Relaxed structures: YIn

In YIn, every In atom was replaced by Ga or Pd. Each began in the structure of YIn, and the atoms and the lattice relaxed within its symmetry.

YIn (Cmcm), relaxed in optB88-vdW (CP2K):
{"group": "Cmcm", "cell": {"a": 3.958, "b": 11.896, "c": 4.702}, "sites": [["In", "4c", 0, 0.4179, 0.75], ["Y", "4c", 0, 0.1506, 0.75]]}

YPd (Cmcm), relaxed in MS-PBEl (VASP):
{"group": "Cmcm", "cell": {"a": 3.768, "b": 10.532, "c": 4.547}, "sites": [["Pd", "4c", 0, 0.4169, 0.75], ["Y", "4c", 0, 0.1377, 0.75]]}

YPd (Cmcm), relaxed in SCAN+rVV10 (VASP):
{"group": "Cmcm", "cell": {"a": 3.745, "b": 10.453, "c": 4.486}, "sites": [["Pd", "4c", 0, 0.4151, 0.75], ["Y", "4c", 0, 0.1378, 0.75]]}
